Relaxed structures: ZrNbV2Ge2

In ZrNbV2Ge2, every V atom was replaced by Mo, Ta or W. Each began in the structure of ZrNbV2Ge2, and the atoms and the lattice relaxed within its symmetry.

ZrNbV2Ge2 (P4mm), relaxed in LDA (GPAW):
{"group": "P4mm", "cell": {"a": 3.589, "c": 7.129}, "sites": [["Ge", "1a", 0, 0, 0.3801], ["Ge", "1b", 0.5, 0.5, 0.8862], ["Nb", "1b", 0.5, 0.5, 0.2749], ["V", "2c", 0, 0.5, 0.6326], ["Zr", "1a", 0, 0, 0.9997]]}

ZrNbV2Ge2 (P4mm), relaxed in r2SCAN+SOC (our DFT code):
{"group": "P4mm", "cell": {"a": 3.648, "c": 7.233}, "sites": [["Ge", "1a", 0, 0, 0.3809], ["Ge", "1b", 0.5, 0.5, 0.8849], ["Nb", "1b", 0.5, 0.5, 0.2751], ["V", "2c", 0, 0.5, 0.6324], ["Zr", "1a", 0, 0, 0.0003]]}

ZrNbV2Ge2 (P4mm), relaxed in HSEsol (our DFT code):
{"group": "P4mm", "cell": {"a": 3.601, "c": 7.174}, "sites": [["Ge", "1a", 0, 0, 0.3816], ["Ge", "1b", 0.5, 0.5, 0.8837], ["Nb", "1b", 0.5, 0.5, 0.2738], ["V", "2c", 0, 0.5, 0.6326], ["Zr", "1a", 0, 0, 0.0019]]}

ZrNbV2Ge2 (P4mm), relaxed in HSE06 (our DFT code):
{"group": "P4mm", "cell": {"a": 3.629, "c": 7.224}, "sites": [["Ge", "1a", 0, 0, 0.3815], ["Ge", "1b", 0.5, 0.5, 0.8838], ["Nb", "1b", 0.5, 0.5, 0.2736], ["V", "2c", 0, 0.5, 0.6326], ["Zr", "1a", 0, 0, 0.002]]}

ZrNbMo2Ge2 (P4mm), relaxed in PBEsol (our DFT code):
{"group": "P4mm", "cell": {"a": 3.72, "c": 7.193}, "sites": [["Ge", "1a", 0, 0, 0.3637], ["Ge", "1b", 0.5, 0.5, 0.9056], ["Mo", "2c", 0, 0.5, 0.633], ["Nb", "1b", 0.5, 0.5, 0.2835], ["Zr", "1a", 0, 0, 0.9873]]}

ZrNbMo2Ge2 (P4mm), relaxed in LDA (GPAW):
{"group": "P4mm", "cell": {"a": 3.691, "c": 7.139}, "sites": [["Ge", "1a", 0, 0, 0.363], ["Ge", "1b", 0.5, 0.5, 0.9064], ["Mo", "2c", 0, 0.5, 0.633], ["Nb", "1b", 0.5, 0.5, 0.2838], ["Zr", "1a", 0, 0, 0.987]]}

ZrNbMo2Ge2 (P4mm), relaxed in r2SCAN+SOC (our DFT code):
{"group": "P4mm", "cell": {"a": 3.747, "c": 7.241}, "sites": [["Ge", "1a", 0, 0, 0.3641], ["Ge", "1b", 0.5, 0.5, 0.905], ["Mo", "2c", 0, 0.5, 0.6328], ["Nb", "1b", 0.5, 0.5, 0.2837], ["Zr", "1a", 0, 0, 0.9877]]}

ZrNbMo2Ge2 (P4mm), relaxed in TM (VASP):
{"group": "P4mm", "cell": {"a": 3.738, "c": 7.207}, "sites": [["Ge", "1a", 0, 0, 0.3633], ["Ge", "1b", 0.5, 0.5, 0.9061], ["Mo", "2c", 0, 0.5, 0.633], ["Nb", "1b", 0.5, 0.5, 0.2833], ["Zr", "1a", 0, 0, 0.9875]]}

ZrNbMo2Ge2 (P4mm), relaxed in HSEsol (our DFT code):
{"group": "P4mm", "cell": {"a": 3.708, "c": 7.158}, "sites": [["Ge", "1a", 0, 0, 0.3645], ["Ge", "1b", 0.5, 0.5, 0.9041], ["Mo", "2c", 0, 0.5, 0.633], ["Nb", "1b", 0.5, 0.5, 0.2828], ["Zr", "1a", 0, 0, 0.9888]]}

ZrNbMo2Ge2 (P4mm), relaxed in HSE06 (our DFT code):
{"group": "P4mm", "cell": {"a": 3.734, "c": 7.201}, "sites": [["Ge", "1a", 0, 0, 0.3647], ["Ge", "1b", 0.5, 0.5, 0.9039], ["Mo", "2c", 0, 0.5, 0.633], ["Nb", "1b", 0.5, 0.5, 0.2828], ["Zr", "1a", 0, 0, 0.9888]]}

ZrNbTa2Ge2 (P4mm), relaxed in LDA (GPAW):
{"group": "P4mm", "cell": {"a": 3.748, "c": 7.307}, "sites": [["Ge", "1a", 0, 0, 0.3636], ["Ge", "1b", 0.5, 0.5, 0.9051], ["Nb", "1b", 0.5, 0.5, 0.2755], ["Ta", "2c", 0, 0.5, 0.6326], ["Zr", "1a", 0, 0, 0.9968]]}

ZrNbTa2Ge2 (P4mm), relaxed in r2SCAN+SOC (our DFT code):
{"group": "P4mm", "cell": {"a": 3.81, "c": 7.397}, "sites": [["Ge", "1a", 0, 0, 0.3656], ["Ge", "1b", 0.5, 0.5, 0.9024], ["Nb", "1b", 0.5, 0.5, 0.2758], ["Ta", "2c", 0, 0.5, 0.6323], ["Zr", "1a", 0, 0, 0.9976]]}

ZrNbTa2Ge2 (P4mm), relaxed in TM (VASP):
{"group": "P4mm", "cell": {"a": 3.799, "c": 7.36}, "sites": [["Ge", "1a", 0, 0, 0.3657], ["Ge", "1b", 0.5, 0.5, 0.9028], ["Nb", "1b", 0.5, 0.5, 0.276], ["Ta", "2c", 0, 0.5, 0.6325], ["Zr", "1a", 0, 0, 0.9966]]}

ZrNbTa2Ge2 (P4mm), relaxed in HSEsol (our DFT code):
{"group": "P4mm", "cell": {"a": 3.773, "c": 7.348}, "sites": [["Ge", "1a", 0, 0, 0.3657], ["Ge", "1b", 0.5, 0.5, 0.9022], ["Nb", "1b", 0.5, 0.5, 0.2737], ["Ta", "2c", 0, 0.5, 0.6325], ["Zr", "1a", 0, 0, 0.9995]]}

ZrNbTa2Ge2 (P4mm), relaxed in HSE06 (our DFT code):
{"group": "P4mm", "cell": {"a": 3.802, "c": 7.395}, "sites": [["Ge", "1a", 0, 0, 0.3658], ["Ge", "1b", 0.5, 0.5, 0.9021], ["Nb", "1b", 0.5, 0.5, 0.2738], ["Ta", "2c", 0, 0.5, 0.6325], ["Zr", "1a", 0, 0, 0.9995]]}

ZrNbW2Ge2 (P4mm), unstable to distortion according to a learned potential, relaxed in PBEsol (our DFT code):
{"group": "P4mm", "cell": {"a": 3.744, "c": 7.174}, "sites": [["Ge", "1a", 0, 0, 0.362], ["Ge", "1b", 0.5, 0.5, 0.9072], ["Nb", "1b", 0.5, 0.5, 0.2858], ["W", "2c", 0, 0.5, 0.6327], ["Zr", "1a", 0, 0, 0.9857]]}

ZrNbW2Ge2 (P4mm), unstable to distortion according to a learned potential, relaxed in LDA (GPAW):
{"group": "P4mm", "cell": {"a": 3.713, "c": 7.125}, "sites": [["Ge", "1a", 0, 0, 0.3611], ["Ge", "1b", 0.5, 0.5, 0.9082], ["Nb", "1b", 0.5, 0.5, 0.2859], ["W", "2c", 0, 0.5, 0.6327], ["Zr", "1a", 0, 0, 0.9855]]}

ZrNbW2Ge2 (P4mm), unstable to distortion according to a learned potential, relaxed in r2SCAN+SOC (our DFT code):
{"group": "P4mm", "cell": {"a": 3.774, "c": 7.195}, "sites": [["Ge", "1a", 0, 0, 0.3635], ["Ge", "1b", 0.5, 0.5, 0.9052], ["Nb", "1b", 0.5, 0.5, 0.2864], ["W", "2c", 0, 0.5, 0.6325], ["Zr", "1a", 0, 0, 0.986]]}

ZrNbW2Ge2 (P4mm), unstable to distortion according to a learned potential, relaxed in TM (VASP):
{"group": "P4mm", "cell": {"a": 3.763, "c": 7.177}, "sites": [["Ge", "1a", 0, 0, 0.3642], ["Ge", "1b", 0.5, 0.5, 0.9027], ["Nb", "1b", 0.5, 0.5, 0.2861], ["W", "2c", 0, 0.5, 0.633], ["Zr", "1a", 0, 0, 0.987]]}

ZrNbW2Ge2 (P4mm), unstable to distortion according to a learned potential, relaxed in HSEsol (our DFT code):
{"group": "P4mm", "cell": {"a": 3.734, "c": 7.136}, "sites": [["Ge", "1a", 0, 0, 0.3629], ["Ge", "1b", 0.5, 0.5, 0.9057], ["Nb", "1b", 0.5, 0.5, 0.285], ["W", "2c", 0, 0.5, 0.6326], ["Zr", "1a", 0, 0, 0.9873]]}

ZrNbW2Ge2 (P4mm), unstable to distortion according to a learned potential, relaxed in HSE06 (our DFT code):
{"group": "P4mm", "cell": {"a": 3.76, "c": 7.179}, "sites": [["Ge", "1a", 0, 0, 0.3631], ["Ge", "1b", 0.5, 0.5, 0.9054], ["Nb", "1b", 0.5, 0.5, 0.2851], ["W", "2c", 0, 0.5, 0.6326], ["Zr", "1a", 0, 0, 0.9872]]}

ZrNbW2Ge2 (P4mm), held on the lattice of ZrNbV2Ge2, relaxed in r2SCAN (our DFT code):
{"group": "P4mm", "cell": {"a": 3.648, "c": 7.234}, "sites": [["Ge", "1a", 0, 0, 0.3619], ["Ge", "1b", 0.5, 0.5, 0.9067], ["Nb", "1b", 0.5, 0.5, 0.2821], ["W", "2c", 0, 0.5, 0.633], ["Zr", "1a", 0, 0, 0.9894]]}

ZrNbW2Ge2 (P4mm), held on the lattice of ZrNbV2Ge2, relaxed in PBEsol (our DFT code):
{"group": "P4mm", "cell": {"a": 3.62, "c": 7.181}, "sites": [["Ge", "1a", 0, 0, 0.3609], ["Ge", "1b", 0.5, 0.5, 0.908], ["Nb", "1b", 0.5, 0.5, 0.2818], ["W", "2c", 0, 0.5, 0.6331], ["Zr", "1a", 0, 0, 0.9892]]}

ZrNbW2Ge2 (P4mm), held on the lattice of ZrNbV2Ge2, relaxed in LDA (GPAW):
{"group": "P4mm", "cell": {"a": 3.589, "c": 7.129}, "sites": [["Ge", "1a", 0, 0, 0.3599], ["Ge", "1b", 0.5, 0.5, 0.909], ["Nb", "1b", 0.5, 0.5, 0.282], ["W", "2c", 0, 0.5, 0.6331], ["Zr", "1a", 0, 0, 0.989]]}

ZrNbW2Ge2 (P4mm), held on the lattice of ZrNbV2Ge2, relaxed in r2SCAN+SOC (our DFT code):
{"group": "P4mm", "cell": {"a": 3.648, "c": 7.233}, "sites": [["Ge", "1a", 0, 0, 0.3621], ["Ge", "1b", 0.5, 0.5, 0.9062], ["Nb", "1b", 0.5, 0.5, 0.2822], ["W", "2c", 0, 0.5, 0.633], ["Zr", "1a", 0, 0, 0.9896]]}

ZrNbW2Ge2 (P4mm), held on the lattice of ZrNbV2Ge2, relaxed in HSEsol (our DFT code):
{"group": "P4mm", "cell": {"a": 3.601, "c": 7.171}, "sites": [["Ge", "1a", 0, 0, 0.3617], ["Ge", "1b", 0.5, 0.5, 0.9064], ["Nb", "1b", 0.5, 0.5, 0.2812], ["W", "2c", 0, 0.5, 0.6331], ["Zr", "1a", 0, 0, 0.9907]]}

ZrNbW2Ge2 (P4mm), held on the lattice of ZrNbV2Ge2, relaxed in HSE06 (our DFT code):
{"group": "P4mm", "cell": {"a": 3.629, "c": 7.223}, "sites": [["Ge", "1a", 0, 0, 0.3619], ["Ge", "1b", 0.5, 0.5, 0.9061], ["Nb", "1b", 0.5, 0.5, 0.2813], ["W", "2c", 0, 0.5, 0.6331], ["Zr", "1a", 0, 0, 0.9906]]}
